Computed properties of MgZn2CdTeSSe2 (Pm)

MgZn2CdTeSSe2 was built from MgCd3S2Se2 (Pm; itself made from CdS by substitution) by replacing 66.7% of the Cd by Zn in an ordered pattern, then replacing 50% of the S by Te in an ordered pattern.

How was it computed?
We optimised the atoms and lattice with plane-wave HSE06 in our DFT code, keeping the symmetry. We then ran G0W0@HSE06 (VASP) on the result.

Computing times, on virtual CPUs of a shared AMD EPYC server
Method | k-points | One run
HSE06 (our DFT code) | 4×6×4 | 66 s on 4 CPUs
r2SCAN (our DFT code) | 4×6×4 | 83 s on 1 CPU
MS2 (GPAW) | 4×6×4 | not given
r2SCAN50+SOC (our DFT code) | 2×4×2 | 3.1 min on 8 CPUs
G0W0@HSE06 (VASP) | 2×3×2 | not given
evGW0@r2SCAN (VASP) | 2×3×2 | not given
One run is the wall time to compute the 8-atom cell from scratch, at fixed geometry with those k-points, plus any analysis of its bands, orbitals and charges, which differs between methods. Semilocal runs correct the energies, forces and stresses of r2SCAN50+SOC (our DFT code) for a coarse k-mesh, and a single run's time leaves them out.

The G0W0@HSE06 gap is rough, as its basis and k-mesh aren't fully converged. Spin-orbit coupling is left out of the properties listed below, though the crystal holds Te. The formation energy's elemental references include the S8 molecule.

Where are the atoms?
The crystal is monoclinic (Pm). Its primitive cell in POSCAR format:
MgZn2CdTeSSe2
1.0
0 2.5154 6.8062
-4.2021 0 0
0 -7.2589 0.0077
Mg Te S Se Cd Zn
1 1 1 2 1 2
Direct
0.4782 0 0.4935
0.8777 0 0.6123
0.866 0.5 0.1344
0.3714 0.5 0.6331
0.3901 0 0.1192
0.9993 0 0.0181
0.0059 0.5 0.4823
0.5114 0.5 0.007

What does the calculation predict?
Method | Band gap (eV) | Formation energy (eV/atom) | Volume per atom (Å³)
HSE06 | 1.80 | −0.890 | 25.96
G0W0@HSE06 | 2.31 | n/a | n/a

In HSE06 the gap is direct. The self-consistent evGW0@r2SCAN in the program VASP gives a band gap of 2.21 eV. r2SCAN50 typically makes a semiconductor's gap 2.2 eV too wide. The hybrid r2SCAN50+SOC in our DFT code disagrees on the band gap, giving 4.09 eV. All-electron LDA in the program FLEUR disagrees on the band gap, giving 0.64 eV. MS-B86bl in the program VASP has no result, as its relaxation didn't settle in 14 steps.

What is known of its stability?
At 0 K, HSE06 finds no imaginary vibration at the zone centre. Its HSE06 energy of mixing from MgZn2CdS2Se2 and MgZn2CdTe2Se2 in the Pm structure is +20 meV/atom.